Relaxed structures from a DFT study of Ga on C's site in C (Fd-3m)

They can include metastable forms and reference structures, such as a clean host or a free molecule. Learned potentials proposed many of the starting structures, and made any amorphous part.

A periodic cell (C127Ga, charge +1), relaxed in HSE06 with forces of up to 0.11 eV/Å left:
128
Lattice="7.1195 -7.1195 0 7.1195 0 7.1195 0 -7.1195 7.1195" pbc="T T T"
C 4.867 -3.977 1.341
C 3.143 -2.242 1.341
C 6.486 -5.645 1.478
C 1.472 -0.586 1.487
C 4 -4.889 2.231
C 2.232 -3.118 2.232
C 7.593 -8.49 2.27
C 5.756 -6.663 2.256
C 6.682 -7.563 3.127
C 4.866 -5.779 3.143
C 8.462 -5.793 3.123
C 3.113 -4.001 3.118
C 6.659 -3.989 3.131
C 1.335 -2.245 3.144
C 4.897 -2.221 3.118
C 3.143 -0.442 3.142
C 7.573 -10.231 4.008
C 5.788 -8.451 4.01
C 9.351 -8.454 4.016
C 4.009 -6.672 4.006
C 7.568 -6.674 4.012
C 2.232 -4.887 4
C 5.787 -4.894 4.013
C 4.011 -3.111 4.008
C 6.679 -9.341 4.899
C 4.9 -7.561 4.899
C 8.457 -7.562 4.902
C 3.144 -5.78 4.875
C 6.68 -5.782 4.901
C 10.234 -5.781 4.898
C 1.335 -3.977 4.873
C 4.897 -4.001 4.898
C 8.459 -4.002 4.9
C 3.113 -2.221 4.898
C 6.659 -2.233 4.885
C 4.866 -0.443 4.874
C 7.593 -11.971 5.747
C 5.788 -10.23 5.788
C 9.351 -10.223 5.785
C 7.567 -8.451 5.789
C 11.12 -8.453 5.786
C 4.012 -8.45 5.789
C 5.791 -6.672 5.789
C 9.345 -6.671 5.789
C 2.275 -6.644 5.751
C 4.021 -4.888 5.785
C 7.567 -4.891 5.789
C 5.787 -3.114 5.791
C 1.472 -5.637 6.528
C 6.486 -0.579 6.537
C 6.683 -11.115 6.676
C 4.901 -9.34 6.678
C 8.457 -9.338 6.677
C 3.128 -7.557 6.681
C 6.68 -7.561 6.679
C 10.229 -7.561 6.678
C 4.905 -5.78 6.678
C 8.456 -5.781 6.678
C 11.994 -5.78 6.678
C 3.142 -3.98 6.676
C 6.68 -4.002 6.679
C 10.233 -4 6.679
C 4.867 -2.245 6.675
C 8.462 -2.223 6.691
C 9.393 -11.975 7.544
Ga 7.615 -13.788 7.57
C 5.757 -11.986 7.574
C 4.009 -10.233 7.566
C 7.568 -10.229 7.565
C 11.129 -10.228 7.57
C 2.274 -8.486 7.593
C 5.791 -8.45 7.567
C 9.345 -8.451 7.568
C 12.878 -8.473 7.563
C 4.018 -6.671 7.568
C 7.568 -6.671 7.568
C 11.118 -6.67 7.568
C 5.79 -4.89 7.569
C 9.344 -4.891 7.568
C 7.569 -3.113 7.571
C 8.461 -11.118 8.445
C 6.68 -9.339 8.457
C 10.233 -9.341 8.458
C 4.905 -7.561 8.459
C 8.456 -7.561 8.457
C 11.994 -7.561 8.459
C 3.128 -5.785 8.455
C 6.679 -5.78 8.458
C 10.228 -5.78 8.459
C 4.901 -4.001 8.459
C 8.458 -4.003 8.46
C 6.683 -2.227 8.46
C 7.579 -12.012 9.348
C 11.131 -12.011 9.347
C 5.788 -10.227 9.345
C 9.347 -10.233 9.347
C 12.908 -10.231 9.348
C 7.567 -8.45 9.347
C 5.79 -6.67 9.348
C 9.344 -6.671 9.348
C 7.567 -4.891 9.347
C 9.394 -13.816 9.386
C 4.021 -8.454 9.351
C 11.12 -8.453 9.35
C 10.238 -11.122 10.236
C 8.459 -9.339 10.236
C 12.017 -9.34 10.238
C 6.679 -7.56 10.236
C 10.233 -7.56 10.238
C 4.901 -5.78 10.237
C 8.458 -5.779 10.234
C 6.679 -4.001 10.237
C 11.129 -13.789 11.13
C 9.347 -12.011 11.126
C 12.908 -12.01 11.126
C 7.582 -10.23 11.128
C 11.127 -10.23 11.128
C 5.787 -8.448 11.124
C 9.347 -8.449 11.129
C 7.569 -6.668 11.124
C 12.017 -11.121 12.018
C 10.237 -9.338 12.02
C 8.462 -7.548 12.013
C 6.682 -5.779 12.009
C 12.877 -13.796 12.881
C 11.12 -12.008 12.906
C 9.347 -10.228 12.909
C 7.58 -8.447 12.909

A periodic cell (C127Ga, net moment 1 μB), relaxed in HSE06:
128
Lattice="7.1195 -7.1195 0 7.1195 0 7.1195 0 -7.1195 7.1195" pbc="T T T"
C 4.87 -3.983 1.331
C 3.137 -2.244 1.33
C 6.498 -5.646 1.473
C 1.469 -0.582 1.477
C 3.994 -4.89 2.226
C 2.226 -3.118 2.227
C 7.586 -8.488 2.259
C 5.747 -6.664 2.253
C 6.678 -7.564 3.12
C 4.869 -5.785 3.134
C 8.456 -5.792 3.118
C 3.111 -4.003 3.112
C 6.668 -3.99 3.127
C 1.329 -2.246 3.136
C 4.895 -2.222 3.112
C 3.138 -0.44 3.136
C 7.567 -10.233 4.003
C 5.783 -8.453 4.005
C 9.346 -8.456 4.009
C 4.004 -6.671 4.001
C 7.562 -6.675 4.008
C 2.226 -4.889 3.997
C 5.779 -4.893 4.008
C 4.003 -3.113 4.003
C 6.675 -9.343 4.893
C 4.895 -7.562 4.893
C 8.455 -7.565 4.895
C 3.138 -5.786 4.871
C 6.674 -5.782 4.895
C 10.231 -5.784 4.893
C 1.329 -3.981 4.87
C 4.894 -4.003 4.894
C 8.453 -4.004 4.893
C 3.111 -2.222 4.894
C 6.668 -2.236 4.88
C 4.869 -0.44 4.872
C 7.586 -11.977 5.747
C 2.263 -6.648 5.748
C 5.783 -10.231 5.783
C 9.345 -10.227 5.779
C 4.006 -8.452 5.784
C 7.562 -8.452 5.784
C 11.114 -8.455 5.78
C 5.784 -6.673 5.784
C 9.339 -6.673 5.784
C 4.011 -4.89 5.78
C 7.561 -4.893 5.784
C 5.78 -3.117 5.783
C 1.469 -5.642 6.531
C 6.498 -0.579 6.535
C 6.678 -11.116 6.671
C 4.895 -9.343 6.673
C 8.455 -9.341 6.671
C 3.123 -7.56 6.675
C 6.674 -7.563 6.673
C 10.227 -7.564 6.671
C 4.898 -5.782 6.672
C 8.452 -5.783 6.673
C 11.996 -5.783 6.673
C 3.137 -3.981 6.676
C 6.673 -4.004 6.673
C 10.231 -4.002 6.674
C 4.869 -2.244 6.675
C 8.456 -2.226 6.682
C 9.382 -11.978 7.539
Ga 7.6 -13.793 7.562
C 5.748 -11.984 7.571
C 4.004 -10.235 7.564
C 7.562 -10.229 7.561
C 11.123 -10.231 7.561
C 2.262 -8.486 7.587
C 5.784 -8.452 7.563
C 9.339 -8.452 7.563
C 12.867 -8.482 7.554
C 4.01 -6.673 7.563
C 7.561 -6.673 7.563
C 11.111 -6.673 7.563
C 5.784 -4.894 7.563
C 9.339 -4.893 7.563
C 7.563 -3.116 7.564
C 8.456 -11.118 8.444
C 6.674 -9.341 8.453
C 10.231 -9.343 8.452
C 4.898 -7.564 8.454
C 8.452 -7.562 8.453
C 11.995 -7.563 8.452
C 3.123 -5.786 8.45
C 6.674 -5.783 8.453
C 10.227 -5.781 8.454
C 4.895 -4.003 8.453
C 8.454 -4.005 8.455
C 6.678 -2.229 8.454
C 11.125 -12.013 9.342
C 5.78 -10.228 9.343
C 9.341 -10.233 9.342
C 12.903 -10.234 9.343
C 4.011 -8.456 9.346
C 7.561 -8.452 9.342
C 11.116 -8.454 9.345
C 5.784 -6.673 9.342
C 9.339 -6.673 9.342
C 7.562 -4.893 9.342
C 9.382 -13.817 9.378
C 7.56 -12 9.355
C 10.233 -11.124 10.231
C 8.453 -9.342 10.232
C 12.014 -9.342 10.233
C 6.673 -7.563 10.231
C 10.231 -7.562 10.233
C 4.895 -5.783 10.233
C 8.454 -5.781 10.231
C 6.675 -4.003 10.233
C 11.123 -13.794 11.124
C 9.341 -12.013 11.122
C 12.902 -12.012 11.121
C 7.565 -10.233 11.123
C 11.121 -10.232 11.123
C 5.779 -8.453 11.118
C 9.341 -8.452 11.122
C 7.563 -6.672 11.119
C 12.013 -11.123 12.013
C 10.232 -9.341 12.015
C 8.456 -7.554 12.008
C 6.678 -5.782 12.005
C 12.867 -13.802 12.872
C 11.116 -12.011 12.901
C 9.34 -10.233 12.903
C 7.559 -8.465 12.889

A periodic cell (C127Ga, charge -1), relaxed in HSE06:
128
Lattice="7.1195 -7.1195 0 7.1195 0 7.1195 0 -7.1195 7.1195" pbc="T T T"
C 4.873 -3.982 1.329
C 3.136 -2.246 1.329
C 6.539 -5.649 1.469
C 1.471 -0.58 1.47
C 3.996 -4.892 2.226
C 2.225 -3.121 2.226
C 7.587 -8.484 2.255
C 5.752 -6.65 2.255
C 6.677 -7.561 3.117
C 4.874 -5.789 3.135
C 8.453 -5.786 3.118
C 3.113 -4.006 3.113
C 6.68 -3.983 3.135
C 1.33 -2.245 3.135
C 4.896 -2.223 3.113
C 3.136 -0.439 3.135
C 7.568 -10.234 4.004
C 5.785 -8.453 4.004
C 9.345 -8.456 4.011
C 4.003 -6.67 4.004
C 7.563 -6.674 4.006
C 2.225 -4.892 3.997
C 5.781 -4.892 4.011
C 4.003 -3.114 4.004
C 6.676 -9.344 4.894
C 4.896 -7.564 4.894
C 8.455 -7.564 4.896
C 3.136 -5.789 4.873
C 6.675 -5.784 4.896
C 10.235 -5.784 4.894
C 1.33 -3.983 4.873
C 4.896 -4.006 4.895
C 8.455 -4.005 4.894
C 3.113 -2.223 4.895
C 6.68 -2.246 4.872
C 4.873 -0.439 4.872
C 7.587 -11.983 5.753
C 5.785 -10.234 5.785
C 9.345 -10.227 5.782
C 4.004 -8.452 5.785
C 7.563 -8.453 5.785
C 11.115 -8.456 5.781
C 5.784 -6.674 5.784
C 9.342 -6.674 5.785
C 2.255 -6.65 5.752
C 4.01 -4.892 5.782
C 7.563 -4.895 5.785
C 5.78 -3.122 5.782
C 1.471 -5.648 6.537
C 6.539 -0.58 6.538
C 6.678 -11.121 6.676
C 4.896 -9.343 6.674
C 8.455 -9.341 6.674
C 3.119 -7.562 6.676
C 6.675 -7.564 6.674
C 10.232 -7.564 6.674
C 4.897 -5.784 6.674
C 8.455 -5.784 6.674
C 12.011 -5.787 6.676
C 3.136 -3.983 6.679
C 6.675 -4.007 6.674
C 10.234 -4.005 6.674
C 4.873 -2.246 6.679
C 8.453 -2.228 6.676
C 9.375 -11.981 7.539
C 12.87 -8.486 7.54
Ga 7.564 -13.793 7.563
C 5.75 -11.981 7.587
C 4.003 -10.234 7.567
C 7.563 -10.231 7.564
C 11.123 -10.233 7.559
C 2.256 -8.486 7.588
C 5.784 -8.453 7.564
C 9.342 -8.453 7.564
C 4.006 -6.674 7.564
C 7.563 -6.674 7.564
C 11.121 -6.674 7.564
C 5.784 -4.895 7.563
C 9.342 -4.895 7.564
C 7.563 -3.116 7.563
C 8.452 -11.12 8.451
C 6.675 -9.341 8.454
C 10.234 -9.343 8.453
C 4.897 -7.564 8.454
C 8.455 -7.564 8.453
C 12.011 -7.562 8.451
C 3.119 -5.786 8.451
C 6.675 -5.784 8.453
C 10.232 -5.784 8.454
C 4.896 -4.004 8.453
C 8.455 -4.007 8.453
C 6.677 -2.227 8.451
C 11.124 -12.015 9.342
C 5.781 -10.226 9.346
C 9.342 -10.233 9.342
C 12.905 -10.234 9.342
C 4.01 -8.456 9.346
C 7.563 -8.453 9.343
C 11.123 -8.452 9.342
C 5.784 -6.674 9.342
C 9.342 -6.674 9.343
C 7.563 -4.895 9.342
C 9.375 -13.818 9.376
C 7.539 -11.98 9.377
C 10.234 -11.124 10.232
C 8.455 -9.343 10.233
C 12.016 -9.343 10.232
C 6.675 -7.564 10.231
C 10.235 -7.564 10.233
C 4.896 -5.784 10.233
C 8.454 -5.784 10.231
C 6.676 -4.005 10.233
C 11.123 -13.798 11.124
C 9.342 -12.015 11.124
C 12.905 -12.015 11.123
C 7.56 -10.234 11.123
C 11.123 -10.234 11.123
C 5.781 -8.456 11.116
C 9.342 -8.452 11.123
C 7.563 -6.674 11.121
C 12.016 -11.125 12.014
C 10.234 -9.343 12.014
C 8.452 -7.562 12.009
C 6.677 -5.787 12.01
C 12.871 -13.817 12.871
C 11.123 -12.015 12.905
C 9.342 -10.234 12.904
C 7.539 -8.487 12.87

A periodic cell (C127Ga, charge +3), relaxed in HSE06:
128
Lattice="7.1195 -7.1195 0 7.1195 0 7.1195 0 -7.1195 7.1195" pbc="T T T"
C 4.868 -3.976 1.355
C 3.132 -2.249 1.35
C 6.502 -5.611 1.512
C 1.458 -0.615 1.512
C 5.777 -6.676 2.246
C 4.004 -4.894 2.225
C 2.226 -3.125 2.228
C 7.579 -8.499 2.271
C 6.678 -7.567 3.136
C 4.868 -5.768 3.144
C 8.453 -5.789 3.134
C 3.112 -4.004 3.115
C 6.653 -3.978 3.143
C 1.337 -2.258 3.15
C 4.891 -2.223 3.114
C 3.135 -0.457 3.143
C 7.562 -10.234 4.005
C 5.783 -8.457 4.011
C 9.347 -8.458 4.016
C 4.008 -6.682 4.003
C 7.565 -6.676 4.015
C 2.227 -4.891 3.993
C 5.787 -4.894 4.014
C 4.009 -3.115 4.005
C 6.674 -9.342 4.898
C 4.894 -7.564 4.898
C 8.454 -7.565 4.904
C 3.135 -5.772 4.866
C 6.674 -5.786 4.904
C 10.233 -5.785 4.899
C 1.337 -3.971 4.86
C 4.89 -4.006 4.896
C 8.456 -4.008 4.899
C 6.653 -2.252 4.867
C 3.112 -2.226 4.895
C 4.868 -0.462 4.866
C 7.579 -11.969 5.739
C 5.783 -10.23 5.782
C 9.346 -10.224 5.782
C 4.003 -8.453 5.785
C 7.564 -8.452 5.787
C 11.123 -8.454 5.785
C 2.25 -6.662 5.751
C 5.784 -6.675 5.787
C 9.346 -6.674 5.788
C 4.012 -4.893 5.783
C 7.566 -4.897 5.787
C 5.787 -3.123 5.784
C 1.458 -5.614 6.498
C 6.502 -0.618 6.498
C 6.679 -11.106 6.671
C 4.894 -9.34 6.674
C 8.454 -9.337 6.674
C 3.114 -7.559 6.678
C 6.673 -7.563 6.677
C 10.23 -7.564 6.676
C 4.895 -5.785 6.676
C 8.453 -5.786 6.677
C 12.003 -5.787 6.677
C 3.133 -3.98 6.659
C 6.674 -4.012 6.677
C 10.233 -4.007 6.675
C 4.868 -2.253 6.655
C 8.452 -2.24 6.678
Ga 7.602 -13.794 7.564
C 5.779 -11.997 7.56
C 9.367 -11.984 7.557
C 4.008 -10.236 7.555
C 7.565 -10.225 7.563
C 11.128 -10.232 7.574
C 2.247 -8.484 7.572
C 5.784 -8.452 7.564
C 9.346 -8.452 7.565
C 12.899 -8.471 7.569
C 4.006 -6.674 7.564
C 7.565 -6.675 7.565
C 11.125 -6.674 7.564
C 5.784 -4.896 7.565
C 9.346 -4.897 7.564
C 7.565 -3.123 7.566
C 8.452 -11.109 8.45
C 6.675 -9.336 8.452
C 10.233 -9.341 8.454
C 4.894 -7.563 8.453
C 8.454 -7.563 8.452
C 12.004 -7.561 8.452
C 3.114 -5.79 8.451
C 6.673 -5.786 8.453
C 10.229 -5.785 8.454
C 4.894 -4.008 8.455
C 8.454 -4.012 8.454
C 6.679 -2.243 8.458
C 11.123 -12.015 9.344
C 5.787 -10.225 9.345
C 9.347 -10.231 9.345
C 12.903 -10.238 9.347
C 4.012 -8.456 9.346
C 7.566 -8.452 9.342
C 11.125 -8.455 9.345
C 5.784 -6.674 9.341
C 9.346 -6.675 9.341
C 7.564 -4.896 9.341
C 9.369 -13.806 9.378
C 7.573 -11.994 9.367
C 10.232 -11.125 10.234
C 8.456 -9.341 10.23
C 12.014 -9.344 10.235
C 6.674 -7.562 10.225
C 10.233 -7.564 10.23
C 4.894 -5.785 10.23
C 8.454 -5.784 10.225
C 6.674 -4.007 10.232
C 11.128 -13.787 11.126
C 9.348 -12.014 11.129
C 12.902 -12.012 11.118
C 7.583 -10.234 11.124
C 11.124 -10.235 11.124
C 5.787 -8.455 11.115
C 9.347 -8.454 11.12
C 7.565 -6.673 11.114
C 12.014 -11.124 12.014
C 10.232 -9.343 12.014
C 8.453 -7.56 11.996
C 6.678 -5.781 11.993
C 12.896 -13.792 12.883
C 11.125 -12.013 12.903
C 9.348 -10.237 12.903
C 7.573 -8.475 12.882

A periodic cell (C127Ga, charge +2, net moment 1 μB), relaxed in HSE06:
128
Lattice="7.1195 -7.1195 0 7.1195 0 7.1195 0 -7.1195 7.1195" pbc="T T T"
C 4.874 -3.977 1.347
C 3.142 -2.246 1.35
C 6.523 -5.621 1.501
C 1.506 -0.608 1.507
C 4 -4.889 2.231
C 2.229 -3.118 2.231
C 7.574 -8.478 2.257
C 5.759 -6.664 2.26
C 6.681 -7.558 3.131
C 4.873 -5.773 3.144
C 8.456 -5.782 3.132
C 3.117 -4.001 3.118
C 6.668 -3.976 3.144
C 1.344 -2.246 3.144
C 4.898 -2.221 3.118
C 3.142 -0.451 3.143
C 7.565 -10.23 4.008
C 5.787 -8.452 4.011
C 9.348 -8.452 4.016
C 4.007 -6.676 4.009
C 7.567 -6.67 4.016
C 2.229 -4.889 4.001
C 5.786 -4.89 4.017
C 4.008 -3.111 4.008
C 6.679 -9.339 4.9
C 4.9 -7.56 4.9
C 8.458 -7.56 4.904
C 3.142 -5.771 4.874
C 6.679 -5.781 4.904
C 10.236 -5.781 4.9
C 1.344 -3.975 4.873
C 4.898 -4.001 4.899
C 8.459 -4.003 4.9
C 3.117 -2.221 4.898
C 6.668 -2.246 4.873
C 4.873 -0.448 4.873
C 7.574 -11.983 5.76
C 5.787 -10.228 5.787
C 9.348 -10.223 5.786
C 4.011 -8.452 5.787
C 11.119 -8.452 5.786
C 7.567 -8.449 5.79
C 2.256 -6.669 5.761
C 5.789 -6.671 5.79
C 9.346 -6.67 5.79
C 4.015 -4.89 5.787
C 7.568 -4.892 5.79
C 5.786 -3.119 5.787
C 1.506 -5.614 6.51
C 6.522 -0.601 6.516
C 6.681 -11.109 6.681
C 4.9 -9.339 6.678
C 8.458 -9.335 6.679
C 3.13 -7.559 6.68
C 6.679 -7.559 6.679
C 10.233 -7.56 6.679
C 4.904 -5.781 6.679
C 8.458 -5.782 6.679
C 12.007 -5.783 6.68
C 3.142 -3.976 6.667
C 6.678 -4.006 6.678
C 10.237 -4.003 6.678
C 4.874 -2.245 6.669
C 8.456 -2.234 6.679
Ga 7.564 -13.79 7.568
C 5.76 -11.98 7.574
C 9.375 -11.984 7.566
C 4.007 -10.23 7.562
C 7.567 -10.224 7.568
C 11.126 -10.23 7.574
C 2.256 -8.477 7.57
C 12.879 -8.48 7.562
C 5.789 -8.449 7.567
C 9.346 -8.449 7.568
C 4.015 -6.671 7.568
C 7.568 -6.671 7.568
C 11.122 -6.671 7.568
C 5.789 -4.892 7.569
C 9.346 -4.892 7.568
C 7.568 -3.117 7.568
C 8.456 -11.107 8.457
C 6.679 -9.335 8.458
C 10.237 -9.338 8.459
C 4.903 -7.56 8.458
C 8.458 -7.56 8.457
C 12.007 -7.558 8.456
C 3.13 -5.783 8.456
C 6.679 -5.782 8.457
C 10.233 -5.781 8.458
C 4.9 -4.003 8.458
C 8.458 -4.006 8.458
C 6.681 -2.233 8.456
C 11.13 -12.009 9.349
C 5.786 -10.222 9.349
C 9.349 -10.227 9.349
C 12.907 -10.233 9.349
C 4.015 -8.452 9.349
C 11.126 -8.451 9.349
C 7.568 -8.449 9.346
C 5.789 -6.67 9.347
C 9.346 -6.671 9.346
C 7.567 -4.892 9.347
C 9.375 -13.792 9.376
C 7.564 -11.978 9.381
C 10.238 -11.12 10.238
C 8.459 -9.338 10.236
C 12.019 -9.34 10.238
C 6.679 -7.561 10.232
C 10.236 -7.561 10.236
C 4.9 -5.781 10.236
C 8.458 -5.781 10.232
C 6.679 -4.003 10.236
C 11.126 -13.785 11.128
C 9.349 -12.009 11.131
C 12.907 -12.009 11.125
C 7.576 -10.23 11.128
C 11.128 -10.23 11.128
C 5.785 -8.452 11.119
C 9.349 -8.451 11.125
C 7.567 -6.671 11.12
C 12.019 -11.121 12.018
C 10.238 -9.34 12.018
C 8.456 -7.559 12.004
C 6.681 -5.783 12.005
C 12.878 -13.797 12.876
C 11.125 -12.01 12.907
C 9.349 -10.234 12.907
C 7.564 -8.482 12.875

A periodic cell (C127Ga, charge +1, net moment 2 μB), relaxed in HSE06:
128
Lattice="7.1195 -7.1195 0 7.1195 0 7.1195 0 -7.1195 7.1195" pbc="T T T"
C 4.873 -3.981 1.339
C 3.135 -2.247 1.339
C 6.511 -5.628 1.493
C 1.46 -0.602 1.495
C 3.999 -4.894 2.225
C 2.226 -3.124 2.228
C 7.581 -8.497 2.269
C 5.76 -6.669 2.253
C 6.679 -7.567 3.127
C 4.873 -5.78 3.138
C 8.455 -5.79 3.125
C 3.116 -4.005 3.113
C 6.667 -3.982 3.137
C 1.335 -2.252 3.143
C 4.895 -2.223 3.113
C 3.136 -0.449 3.138
C 7.565 -10.234 4.004
C 5.782 -8.455 4.008
C 9.346 -8.458 4.014
C 4.004 -6.675 4.003
C 7.563 -6.675 4.011
C 2.226 -4.891 3.994
C 5.783 -4.894 4.011
C 4.005 -3.114 4.004
C 6.675 -9.343 4.895
C 4.894 -7.564 4.896
C 8.455 -7.565 4.899
C 3.136 -5.78 4.869
C 6.675 -5.785 4.9
C 10.234 -5.785 4.895
C 1.335 -3.976 4.865
C 4.895 -4.005 4.895
C 8.456 -4.006 4.896
C 3.116 -2.223 4.895
C 6.667 -2.246 4.871
C 4.873 -0.448 4.87
C 7.581 -11.97 5.739
C 2.253 -6.655 5.748
C 5.782 -10.23 5.783
C 9.345 -10.224 5.78
C 4.002 -8.452 5.785
C 7.563 -8.453 5.785
C 11.119 -8.455 5.783
C 5.783 -6.675 5.786
C 9.343 -6.674 5.785
C 4.011 -4.892 5.781
C 7.564 -4.896 5.786
C 5.783 -3.121 5.783
C 1.46 -5.627 6.513
C 6.511 -0.601 6.514
C 6.679 -11.112 6.67
C 4.895 -9.342 6.673
C 8.455 -9.339 6.673
C 3.116 -7.559 6.677
C 6.675 -7.563 6.675
C 10.231 -7.564 6.674
C 4.897 -5.784 6.674
C 8.455 -5.785 6.675
C 12.006 -5.786 6.675
C 3.135 -3.982 6.668
C 6.675 -4.009 6.675
C 10.234 -4.006 6.674
C 4.873 -2.247 6.669
C 8.454 -2.234 6.679
C 9.371 -11.98 7.546
Ga 7.594 -13.794 7.564
C 5.761 -11.987 7.567
C 4.004 -10.234 7.561
C 7.563 -10.228 7.562
C 11.124 -10.233 7.566
C 2.252 -8.487 7.581
C 5.783 -8.452 7.563
C 9.343 -8.452 7.564
C 12.881 -8.48 7.56
C 4.005 -6.674 7.564
C 7.563 -6.674 7.564
C 11.12 -6.674 7.564
C 5.783 -4.896 7.564
C 9.343 -4.896 7.563
C 7.563 -3.121 7.565
C 8.454 -11.114 8.448
C 3.116 -5.788 8.45
C 6.675 -9.339 8.452
C 10.234 -9.342 8.453
C 4.897 -7.564 8.453
C 8.455 -7.563 8.452
C 12.006 -7.562 8.453
C 6.675 -5.785 8.453
C 10.232 -5.784 8.453
C 4.895 -4.006 8.454
C 8.455 -4.009 8.454
C 6.679 -2.236 8.457
C 11.121 -12.015 9.342
C 5.783 -10.227 9.344
C 9.344 -10.232 9.343
C 12.902 -10.237 9.344
C 4.011 -8.456 9.346
C 7.564 -8.452 9.341
C 11.122 -8.454 9.344
C 5.783 -6.673 9.341
C 9.343 -6.674 9.341
C 7.562 -4.896 9.342
C 9.372 -13.812 9.379
C 7.562 -11.989 9.369
C 10.233 -11.125 10.232
C 8.456 -9.342 10.231
C 12.015 -9.344 10.234
C 6.675 -7.563 10.228
C 10.234 -7.564 10.232
C 4.894 -5.784 10.231
C 8.455 -5.783 10.228
C 6.676 -4.005 10.232
C 11.124 -13.792 11.124
C 9.344 -12.014 11.126
C 12.902 -12.013 11.119
C 7.572 -10.234 11.123
C 11.122 -10.234 11.123
C 5.783 -8.455 11.115
C 9.344 -8.453 11.121
C 7.563 -6.673 11.116
C 12.015 -11.124 12.013
C 10.234 -9.343 12.014
C 8.455 -7.558 12.002
C 6.679 -5.781 12
C 12.88 -13.798 12.874
C 11.121 -12.013 12.903
C 9.344 -10.235 12.904
C 7.562 -8.478 12.877

A periodic cell (C127Ga, charge +1), relaxed in DD-RSH-CAM:
128
Lattice="7.1195 -7.1195 0 7.1195 0 7.1195 0 -7.1195 7.1195" pbc="T T T"
C 4.866 -3.976 1.341
C 3.143 -2.242 1.34
C 6.484 -5.641 1.481
C 1.473 -0.587 1.488
C 4 -4.889 2.231
C 2.232 -3.118 2.232
C 7.594 -8.49 2.27
C 5.756 -6.663 2.256
C 6.682 -7.563 3.126
C 4.866 -5.779 3.144
C 8.462 -5.794 3.123
C 3.113 -4.001 3.118
C 6.658 -3.988 3.132
C 1.334 -2.245 3.144
C 4.897 -2.221 3.118
C 3.143 -0.442 3.142
C 7.573 -10.231 4.008
C 5.788 -8.451 4.01
C 9.351 -8.454 4.016
C 4.009 -6.671 4.006
C 7.568 -6.674 4.012
C 2.232 -4.887 4
C 5.787 -4.894 4.013
C 4.011 -3.111 4.008
C 6.68 -9.341 4.899
C 4.901 -7.561 4.899
C 8.457 -7.562 4.902
C 3.144 -5.78 4.875
C 6.68 -5.782 4.901
C 10.234 -5.781 4.898
C 1.334 -3.977 4.873
C 4.897 -4.001 4.898
C 8.459 -4.002 4.9
C 3.113 -2.221 4.898
C 6.658 -2.234 4.885
C 4.866 -0.443 4.873
C 7.594 -11.971 5.747
C 5.789 -10.23 5.788
C 9.351 -10.223 5.785
C 7.567 -8.45 5.789
C 11.12 -8.453 5.786
C 4.012 -8.45 5.789
C 5.791 -6.672 5.789
C 9.345 -6.671 5.789
C 2.275 -6.643 5.751
C 4.021 -4.888 5.785
C 7.567 -4.891 5.79
C 5.787 -3.114 5.791
C 1.473 -5.636 6.527
C 6.484 -0.582 6.534
C 6.683 -11.115 6.676
C 4.901 -9.34 6.678
C 8.457 -9.338 6.677
C 3.128 -7.557 6.681
C 6.68 -7.561 6.679
C 10.229 -7.561 6.678
C 4.905 -5.78 6.678
C 8.456 -5.781 6.678
C 11.995 -5.781 6.678
C 3.142 -3.98 6.676
C 6.68 -4.002 6.679
C 10.233 -4 6.679
C 4.866 -2.246 6.675
C 8.462 -2.223 6.691
C 9.393 -11.975 7.543
Ga 7.614 -13.788 7.57
C 5.758 -11.986 7.575
C 4.009 -10.233 7.566
C 7.568 -10.229 7.565
C 11.128 -10.228 7.57
C 2.274 -8.486 7.594
C 5.791 -8.45 7.567
C 9.345 -8.451 7.568
C 12.879 -8.473 7.562
C 4.018 -6.671 7.568
C 7.568 -6.67 7.569
C 11.118 -6.67 7.569
C 5.79 -4.89 7.569
C 9.344 -4.891 7.568
C 7.569 -3.113 7.571
C 8.462 -11.118 8.445
C 6.68 -9.339 8.457
C 10.234 -9.341 8.458
C 4.905 -7.561 8.458
C 8.456 -7.561 8.457
C 11.995 -7.56 8.458
C 3.128 -5.785 8.455
C 6.679 -5.78 8.458
C 10.228 -5.78 8.459
C 4.901 -4.001 8.459
C 8.458 -4.003 8.46
C 6.684 -2.227 8.46
C 7.58 -12.012 9.348
C 11.131 -12.011 9.347
C 5.787 -10.227 9.345
C 9.347 -10.233 9.347
C 12.908 -10.231 9.348
C 11.121 -8.452 9.35
C 7.567 -8.45 9.347
C 5.79 -6.67 9.348
C 9.344 -6.671 9.347
C 7.567 -4.891 9.347
C 9.394 -13.817 9.385
C 4.021 -8.453 9.351
C 10.238 -11.122 10.236
C 8.459 -9.339 10.236
C 12.018 -9.34 10.238
C 6.68 -7.56 10.236
C 10.234 -7.56 10.238
C 4.901 -5.78 10.237
C 8.458 -5.779 10.234
C 6.679 -4.001 10.237
C 11.128 -13.789 11.13
C 9.348 -12.012 11.126
C 12.908 -12.01 11.126
C 7.583 -10.23 11.128
C 11.127 -10.23 11.128
C 5.787 -8.448 11.123
C 9.347 -8.449 11.129
C 7.569 -6.668 11.124
C 12.018 -11.121 12.018
C 10.238 -9.338 12.02
C 8.463 -7.548 12.013
C 6.683 -5.779 12.009
C 12.877 -13.797 12.881
C 11.12 -12.009 12.906
C 9.347 -10.228 12.909
C 7.581 -8.447 12.909
